Orthorhombic Sb2V2P3Cl3 from first principles

This crystal was modelled from Sb2Fe2P3Cl3 (Pmm2; itself made from BiFeO3 by substitution) by replacing Fe by V.

The geometry is from PBEsol (VASP, 500 eV cutoff) under symmetry constraints. Values from the machine-learned potential SevenNet-l3i5 follow a separate relaxation.

Computing times, on virtual CPUs of a shared server
Method | k-points | One run
PBEsol (VASP) | 9×4×5 | 3.2 min on 4 CPUs
SevenNet-l3i5 | n/a | under 1 s on 1 CPU
One run is the wall time to compute the 10-atom cell from scratch, at fixed geometry with those k-points, plus any analysis of its bands, orbitals and charges, which differs between methods.

A machine-learned potential finds that this structure, once disturbed, distorts and gains at least 137 meV per atom. The density of states is a broadened average over interpolated bands, and can be 20% or more from the value at the Fermi level itself. The formation energy's elemental references include orthorhombic P. Bulk Sb2V2P3Cl3 was computed with parallel spins. At its relaxed geometry under PBEsol, one antiparallel start ends within 15 meV per magnetic atom, so the true order is left open.

data_Sb2V2P3Cl3
_symmetry_space_group_name_H-M 'Pmm2'
_symmetry_Int_Tables_number 25
_cell_length_a 3.393
_cell_length_b 9.031
_cell_length_c 7.027
_cell_angle_alpha 90
_cell_angle_beta 90
_cell_angle_gamma 90
loop_
_atom_site_label
_atom_site_fract_x
_atom_site_fract_y
_atom_site_fract_z
P1 0 0 0.1913
P2 0.5 0 0.7732
P3 0 0.5 0.1514
Cl1 0 0.2471 0.4926
Cl2 0.5 0.5 0.7063
V1 0 0 0.5443
V2 0 0.5 0.4744
Sb1 0.5 0.2018 0.045

Method | Formation energy (eV/atom) | Spin moment per atom (μB) | Volume per atom (Å³) | Density of states at E_F (states/eV per atom)
PBEsol | −0.219 | 0.39 | 21.53 | 0.67
SevenNet-l3i5 | −0.274 | n/a | 22.92 | n/a

It has no band gap in PBEsol, and the states at the Fermi level are mainly V d.

At 0 K, SevenNet-l3i5 finds it unstable, with imaginary vibration at the zone centre (down to 68i cm⁻¹).